Relaxed structures: Nb5VMo2

A uniaxial stress strained Nb5VMo2 along [100]. Positive strain is tensile. Indices refer to the conventional cell of the ordered crystal (C2). The atoms and the rest of the lattice relaxed, so that the only stress is the imposed one.

Nb5VMo2 (C2), relaxed in r2SCAN (our DFT code):
{"group": "C2", "cell": {"a": 5.54, "b": 9.209, "c": 5.593, "beta": 109.6}, "sites": [["Mo", "4c", 0.248, 0.2477, 0.7477], ["Nb", "2a", 0, 0.5077, 0], ["Nb", "2a", 0, 0.9905, 0], ["Nb", "2b", 0, 0.4919, 0.5], ["Nb", "4c", 0.2491, 0.751, 0.7465], ["V", "2b", 0, 0.0125, 0.5]]}

Nb5VMo2 (C2), relaxed in r2SCAN+rVV10 (our DFT code):
{"group": "C2", "cell": {"a": 5.519, "b": 9.187, "c": 5.583, "beta": 109.61}, "sites": [["Mo", "4c", 0.248, 0.2477, 0.7477], ["Nb", "2a", 0, 0.5076, 0], ["Nb", "2a", 0, 0.9906, 0], ["Nb", "2b", 0, 0.492, 0.5], ["Nb", "4c", 0.2491, 0.7511, 0.7466], ["V", "2b", 0, 0.0123, 0.5]]}

Nb5VMo2 (C2), relaxed in mBEEF (VASP):
{"group": "C2", "cell": {"a": 5.487, "b": 9.199, "c": 5.519, "beta": 109.11}, "sites": [["Mo", "4c", 0.2482, 0.2479, 0.748], ["Nb", "2a", 0, 0.5067, 0], ["Nb", "2a", 0, 0.9906, 0], ["Nb", "2b", 0, 0.4924, 0.5], ["Nb", "4c", 0.2491, 0.7507, 0.7468], ["V", "2b", 0, 0.013, 0.5]]}

Nb5VMo2 (C2), relaxed in HSE06 (our DFT code):
{"group": "C2", "cell": {"a": 5.441, "b": 9.195, "c": 5.642, "beta": 109.66}, "sites": [["Mo", "4c", 0.2474, 0.2469, 0.7473], ["Nb", "2a", 0, 0.509, 0], ["Nb", "2a", 0, 0.9885, 0], ["Nb", "2b", 0, 0.4905, 0.5], ["Nb", "4c", 0.2484, 0.7517, 0.7463], ["V", "2b", 0, 0.0148, 0.5]]}

Nb5VMo2 (C2), -1.5% uniaxial strain along [100], relaxed in r2SCAN (our DFT code):
{"group": "C2", "cell": {"a": 5.459, "b": 9.229, "c": 5.648, "beta": 109.35}, "sites": [["Mo", "4c", 0.2479, 0.2477, 0.7476], ["Nb", "2a", 0, 0.5077, 0], ["Nb", "2a", 0, 0.9905, 0], ["Nb", "2b", 0, 0.492, 0.5], ["Nb", "4c", 0.249, 0.751, 0.7466], ["V", "2b", 0, 0.0123, 0.5]]}

Nb5VMo2 (C2), -1.5% uniaxial strain along [100], relaxed in PBEsol (our DFT code):
{"group": "C2", "cell": {"a": 5.431, "b": 9.143, "c": 5.579, "beta": 109.35}, "sites": [["Mo", "4c", 0.2481, 0.248, 0.7477], ["Nb", "2a", 0, 0.5065, 0], ["Nb", "2a", 0, 0.9919, 0], ["Nb", "2b", 0, 0.4931, 0.5], ["Nb", "4c", 0.2492, 0.7509, 0.7468], ["V", "2b", 0, 0.0107, 0.5]]}

Nb5VMo2 (C2), -1.5% uniaxial strain along [100], relaxed in r2SCAN+rVV10 (our DFT code):
{"group": "C2", "cell": {"a": 5.439, "b": 9.208, "c": 5.635, "beta": 109.35}, "sites": [["Mo", "4c", 0.2479, 0.2477, 0.7476], ["Nb", "2a", 0, 0.5076, 0], ["Nb", "2a", 0, 0.9906, 0], ["Nb", "2b", 0, 0.4921, 0.5], ["Nb", "4c", 0.249, 0.7511, 0.7466], ["V", "2b", 0, 0.0122, 0.5]]}

Nb5VMo2 (C2), -3% uniaxial strain along [100], relaxed in r2SCAN (our DFT code):
{"group": "C2", "cell": {"a": 5.376, "b": 9.267, "c": 5.683, "beta": 109.03}, "sites": [["Mo", "4c", 0.2479, 0.2477, 0.7475], ["Nb", "2a", 0, 0.5077, 0], ["Nb", "2a", 0, 0.9906, 0], ["Nb", "2b", 0, 0.492, 0.5], ["Nb", "4c", 0.249, 0.751, 0.7466], ["V", "2b", 0, 0.0122, 0.5]]}

Nb5VMo2 (C2), -3% uniaxial strain along [100], relaxed in PBEsol (our DFT code):
{"group": "C2", "cell": {"a": 5.348, "b": 9.183, "c": 5.613, "beta": 109.04}, "sites": [["Mo", "4c", 0.2481, 0.248, 0.7476], ["Nb", "2a", 0, 0.5066, 0], ["Nb", "2a", 0, 0.992, 0], ["Nb", "2b", 0, 0.4931, 0.5], ["Nb", "4c", 0.2491, 0.7509, 0.7468], ["V", "2b", 0, 0.0106, 0.5]]}

Nb5VMo2 (C2), -3% uniaxial strain along [100], relaxed in r2SCAN+rVV10 (our DFT code):
{"group": "C2", "cell": {"a": 5.356, "b": 9.244, "c": 5.67, "beta": 109.03}, "sites": [["Mo", "4c", 0.248, 0.2477, 0.7475], ["Nb", "2a", 0, 0.5076, 0], ["Nb", "2a", 0, 0.9907, 0], ["Nb", "2b", 0, 0.4921, 0.5], ["Nb", "4c", 0.249, 0.7511, 0.7467], ["V", "2b", 0, 0.012, 0.5]]}

Nb5VMo2 (C2), -4.5% uniaxial strain along [100], relaxed in r2SCAN (our DFT code):
{"group": "C2", "cell": {"a": 5.293, "b": 9.31, "c": 5.712, "beta": 108.74}, "sites": [["Mo", "4c", 0.248, 0.7476, 0.2474], ["Nb", "2a", 0, 0.992, 0], ["Nb", "2b", 0, 0.0078, 0.5], ["Nb", "2b", 0, 0.4907, 0.5], ["Nb", "4c", 0.2489, 0.2511, 0.2466], ["V", "2a", 0, 0.512, 0]]}

Nb5VMo2 (C2), -4.5% uniaxial strain along [100], relaxed in PBEsol (our DFT code):
{"group": "C2", "cell": {"a": 5.266, "b": 9.231, "c": 5.638, "beta": 108.7}, "sites": [["Mo", "4c", 0.2481, 0.7479, 0.2475], ["Nb", "2a", 0, 0.9932, 0], ["Nb", "2b", 0, 0.0066, 0.5], ["Nb", "2b", 0, 0.4921, 0.5], ["Nb", "4c", 0.2489, 0.251, 0.2468], ["V", "2a", 0, 0.5103, 0]]}

Nb5VMo2 (C2), -4.5% uniaxial strain along [100], relaxed in r2SCAN+rVV10 (our DFT code):
{"group": "C2", "cell": {"a": 5.273, "b": 9.285, "c": 5.7, "beta": 108.77}, "sites": [["Mo", "4c", 0.248, 0.7476, 0.2473], ["Nb", "2a", 0, 0.9921, 0], ["Nb", "2b", 0, 0.0077, 0.5], ["Nb", "2b", 0, 0.4908, 0.5], ["Nb", "4c", 0.2489, 0.2511, 0.2467], ["V", "2a", 0, 0.5119, 0]]}

Nb5VMo2 (C2), -4.5% uniaxial strain along [100], relaxed in mBEEF (VASP):
{"group": "C2", "cell": {"a": 5.24, "b": 9.294, "c": 5.635, "beta": 108.4}, "sites": [["Mo", "4c", 0.2482, 0.7479, 0.2477], ["Nb", "2a", 0, 0.9926, 0], ["Nb", "2b", 0, 0.007, 0.5], ["Nb", "2b", 0, 0.4911, 0.5], ["Nb", "4c", 0.2487, 0.2509, 0.2468], ["V", "2a", 0, 0.5119, 0]]}

Nb5VMo2 (C2), -4.5% uniaxial strain along [100], relaxed in HSE06 (our DFT code):
{"group": "C2", "cell": {"a": 5.196, "b": 9.328, "c": 5.72, "beta": 108.3}, "sites": [["Mo", "4c", 0.2476, 0.7466, 0.2469], ["Nb", "2a", 0, 0.9905, 0], ["Nb", "2b", 0, 0.0093, 0.5], ["Nb", "2b", 0, 0.4888, 0.5], ["Nb", "4c", 0.2487, 0.2517, 0.2465], ["V", "2a", 0, 0.5148, 0]]}

Nb5VMo2 (C2), -4.5% uniaxial strain along [100], other dimensions held, relaxed in r2SCAN (our DFT code):
{"group": "C2", "cell": {"a": 5.293, "b": 9.209, "c": 5.564, "beta": 108.79}, "sites": [["Mo", "4c", 0.2482, 0.7478, 0.2476], ["Nb", "2a", 0, 0.9927, 0], ["Nb", "2b", 0, 0.0071, 0.5], ["Nb", "2b", 0, 0.4916, 0.5], ["Nb", "4c", 0.2491, 0.2511, 0.2468], ["V", "2a", 0, 0.5108, 0]]}

Nb5VMo2 (C2), -4.5% uniaxial strain along [100], other dimensions held, relaxed in PBEsol (our DFT code):
{"group": "C2", "cell": {"a": 5.266, "b": 9.107, "c": 5.511, "beta": 108.84}, "sites": [["Mo", "4c", 0.2484, 0.248, 0.7476], ["Nb", "2a", 0, 0.5059, 0], ["Nb", "2a", 0, 0.9929, 0], ["Nb", "2b", 0, 0.4939, 0.5], ["Nb", "4c", 0.2491, 0.751, 0.7469], ["V", "2b", 0, 0.0092, 0.5]]}

Nb5VMo2 (C2), -4.5% uniaxial strain along [100], other dimensions held, relaxed in r2SCAN+rVV10 (our DFT code):
{"group": "C2", "cell": {"a": 5.273, "b": 9.188, "c": 5.553, "beta": 108.8}, "sites": [["Mo", "4c", 0.2483, 0.7478, 0.2476], ["Nb", "2a", 0, 0.9928, 0], ["Nb", "2b", 0, 0.007, 0.5], ["Nb", "2b", 0, 0.4917, 0.5], ["Nb", "4c", 0.2491, 0.2511, 0.2468], ["V", "2a", 0, 0.5107, 0]]}
